Relaxed structures: Zr6GaP2

Biaxial strain was applied to Zr6GaP2 in the (0001) plane. Positive strain is tensile. Indices refer to the conventional cell of the ordered crystal (P-62m). The atoms and the rest of the lattice relaxed, so that the only stress is the imposed one.

Zr6GaP2 (P-62m), relaxed in LDA+SOC (our DFT code):
{"group": "P-62m", "cell": {"a": 7.151, "c": 3.727}, "sites": [["Ga", "1a", 0, 0, 0], ["P", "2d", "1/3", "2/3", 0.5], ["Zr", "3f", 0, 0.4148, 0], ["Zr", "3g", 0, 0.74, 0.5]]}

Zr6GaP2 (P-62m), relaxed in r2SCAN+D3(BJ)-ATM+SOC (our DFT code):
{"group": "P-62m", "cell": {"a": 7.238, "c": 3.8}, "sites": [["Ga", "1a", 0, 0, 0], ["P", "2d", "1/3", "2/3", 0.5], ["Zr", "3f", 0, 0.4136, 0], ["Zr", "3g", 0, 0.7418, 0.5]]}

Zr6GaP2 (P-62m), -1.5% biaxial strain in the (0001) plane, relaxed in r2SCAN (our DFT code):
{"group": "P-62m", "cell": {"a": 7.152, "c": 3.869}, "sites": [["Ga", "1a", 0, 0, 0], ["P", "2d", "1/3", "2/3", 0.5], ["Zr", "3f", 0, 0.4142, 0], ["Zr", "3g", 0, 0.7432, 0.5]]}

Zr6GaP2 (P-62m), -1.5% biaxial strain in the (0001) plane, relaxed in PBEsol (VASP):
{"group": "P-62m", "cell": {"a": 7.096, "c": 3.815}, "sites": [["Ga", "1a", 0, 0, 0], ["P", "2d", "1/3", "2/3", 0.5], ["Zr", "3f", 0, 0.4152, 0], ["Zr", "3g", 0, 0.7416, 0.5]]}

Zr6GaP2 (P-62m), -1.5% biaxial strain in the (0001) plane, relaxed in LDA+SOC (our DFT code):
{"group": "P-62m", "cell": {"a": 7.044, "c": 3.78}, "sites": [["Ga", "1a", 0, 0, 0], ["P", "2d", "1/3", "2/3", 0.5], ["Zr", "3f", 0, 0.4155, 0], ["Zr", "3g", 0, 0.7414, 0.5]]}

Zr6GaP2 (P-62m), -1.5% biaxial strain in the (0001) plane, relaxed in r2SCAN+D3(BJ)-ATM+SOC (our DFT code):
{"group": "P-62m", "cell": {"a": 7.129, "c": 3.852}, "sites": [["Ga", "1a", 0, 0, 0], ["P", "2d", "1/3", "2/3", 0.5], ["Zr", "3f", 0, 0.4142, 0], ["Zr", "3g", 0, 0.7431, 0.5]]}

Zr6GaP2 (P-62m), -1.5% biaxial strain in the (0001) plane, relaxed in HSE06 (our DFT code):
{"group": "P-62m", "cell": {"a": 7.126, "c": 3.859}, "sites": [["Ga", "1a", 0, 0, 0], ["P", "2d", "1/3", "2/3", 0.5], ["Zr", "3f", 0, 0.4143, 0], ["Zr", "3g", 0, 0.7435, 0.5]]}

Zr6GaP2 (P-62m), +1.5% biaxial strain in the (0001) plane, relaxed in r2SCAN (our DFT code):
{"group": "P-62m", "cell": {"a": 7.37, "c": 3.768}, "sites": [["Ga", "1a", 0, 0, 0], ["P", "2d", "1/3", "2/3", 0.5], ["Zr", "3f", 0, 0.4133, 0], ["Zr", "3g", 0, 0.7409, 0.5]]}

Zr6GaP2 (P-62m), +1.5% biaxial strain in the (0001) plane, relaxed in PBEsol (VASP):
{"group": "P-62m", "cell": {"a": 7.312, "c": 3.712}, "sites": [["Ga", "1a", 0, 0, 0], ["P", "2d", "1/3", "2/3", 0.5], ["Zr", "3f", 0, 0.414, 0], ["Zr", "3g", 0, 0.739, 0.5]]}

Zr6GaP2 (P-62m), +1.5% biaxial strain in the (0001) plane, relaxed in LDA+SOC (our DFT code):
{"group": "P-62m", "cell": {"a": 7.258, "c": 3.678}, "sites": [["Ga", "1a", 0, 0, 0], ["P", "2d", "1/3", "2/3", 0.5], ["Zr", "3f", 0, 0.4143, 0], ["Zr", "3g", 0, 0.7388, 0.5]]}

Zr6GaP2 (P-62m), +1.5% biaxial strain in the (0001) plane, relaxed in r2SCAN+D3(BJ)-ATM+SOC (our DFT code):
{"group": "P-62m", "cell": {"a": 7.346, "c": 3.752}, "sites": [["Ga", "1a", 0, 0, 0], ["P", "2d", "1/3", "2/3", 0.5], ["Zr", "3f", 0, 0.4133, 0], ["Zr", "3g", 0, 0.7407, 0.5]]}

Zr6GaP2 (P-62m), +1.5% biaxial strain in the (0001) plane, relaxed in HSE06 (our DFT code):
{"group": "P-62m", "cell": {"a": 7.343, "c": 3.758}, "sites": [["Ga", "1a", 0, 0, 0], ["P", "2d", "1/3", "2/3", 0.5], ["Zr", "3f", 0, 0.4134, 0], ["Zr", "3g", 0, 0.7411, 0.5]]}

Zr6GaP2 (P-62m), +3% biaxial strain in the (0001) plane, relaxed in r2SCAN (our DFT code):
{"group": "P-62m", "cell": {"a": 7.479, "c": 3.722}, "sites": [["Ga", "1a", 0, 0, 0], ["P", "2d", "1/3", "2/3", 0.5], ["Zr", "3f", 0, 0.4132, 0], ["Zr", "3g", 0, 0.7399, 0.5]]}

Zr6GaP2 (P-62m), +3% biaxial strain in the (0001) plane, relaxed in PBEsol (VASP):
{"group": "P-62m", "cell": {"a": 7.42, "c": 3.664}, "sites": [["Ga", "1a", 0, 0, 0], ["P", "2d", "1/3", "2/3", 0.5], ["Zr", "3f", 0, 0.4137, 0], ["Zr", "3g", 0, 0.7379, 0.5]]}

Zr6GaP2 (P-62m), +3% biaxial strain in the (0001) plane, relaxed in LDA+SOC (our DFT code):
{"group": "P-62m", "cell": {"a": 7.366, "c": 3.63}, "sites": [["Ga", "1a", 0, 0, 0], ["P", "2d", "1/3", "2/3", 0.5], ["Zr", "3f", 0, 0.414, 0], ["Zr", "3g", 0, 0.7377, 0.5]]}

Zr6GaP2 (P-62m), +3% biaxial strain in the (0001) plane, relaxed in r2SCAN+D3(BJ)-ATM+SOC (our DFT code):
{"group": "P-62m", "cell": {"a": 7.455, "c": 3.706}, "sites": [["Ga", "1a", 0, 0, 0], ["P", "2d", "1/3", "2/3", 0.5], ["Zr", "3f", 0, 0.4132, 0], ["Zr", "3g", 0, 0.7397, 0.5]]}

Zr6GaP2 (P-62m), +3% biaxial strain in the (0001) plane, relaxed in HSE06 (our DFT code):
{"group": "P-62m", "cell": {"a": 7.452, "c": 3.713}, "sites": [["Ga", "1a", 0, 0, 0], ["P", "2d", "1/3", "2/3", 0.5], ["Zr", "3f", 0, 0.4132, 0], ["Zr", "3g", 0, 0.7401, 0.5]]}

Zr6GaP2 (P-62m), +3% biaxial strain in the (0001) plane, other dimensions held, relaxed in r2SCAN (our DFT code):
{"group": "P-62m", "cell": {"a": 7.479, "c": 3.817}, "sites": [["Ga", "1a", 0, 0, 0], ["P", "2d", "1/3", "2/3", 0.5], ["Zr", "3f", 0, 0.4132, 0], ["Zr", "3g", 0, 0.7414, 0.5]]}

Zr6GaP2 (P-62m), +3% biaxial strain in the (0001) plane, other dimensions held, relaxed in PBEsol (VASP):
{"group": "P-62m", "cell": {"a": 7.42, "c": 3.761}, "sites": [["Ga", "1a", 0, 0, 0], ["P", "2d", "1/3", "2/3", 0.5], ["Zr", "3f", 0, 0.4139, 0], ["Zr", "3g", 0, 0.7396, 0.5]]}

Zr6GaP2 (P-62m), +3% biaxial strain in the (0001) plane, other dimensions held, relaxed in LDA+SOC (our DFT code):
{"group": "P-62m", "cell": {"a": 7.366, "c": 3.727}, "sites": [["Ga", "1a", 0, 0, 0], ["P", "2d", "1/3", "2/3", 0.5], ["Zr", "3f", 0, 0.4142, 0], ["Zr", "3g", 0, 0.7394, 0.5]]}

Zr6GaP2 (P-62m), +3% biaxial strain in the (0001) plane, other dimensions held, relaxed in r2SCAN+D3(BJ)-ATM+SOC (our DFT code):
{"group": "P-62m", "cell": {"a": 7.455, "c": 3.801}, "sites": [["Ga", "1a", 0, 0, 0], ["P", "2d", "1/3", "2/3", 0.5], ["Zr", "3f", 0, 0.4132, 0], ["Zr", "3g", 0, 0.7412, 0.5]]}

Zr6GaP2 (P-62m), +3% biaxial strain in the (0001) plane, other dimensions held, relaxed in HSE06 (our DFT code):
{"group": "P-62m", "cell": {"a": 7.452, "c": 3.806}, "sites": [["Ga", "1a", 0, 0, 0], ["P", "2d", "1/3", "2/3", 0.5], ["Zr", "3f", 0, 0.4132, 0], ["Zr", "3g", 0, 0.7417, 0.5]]}
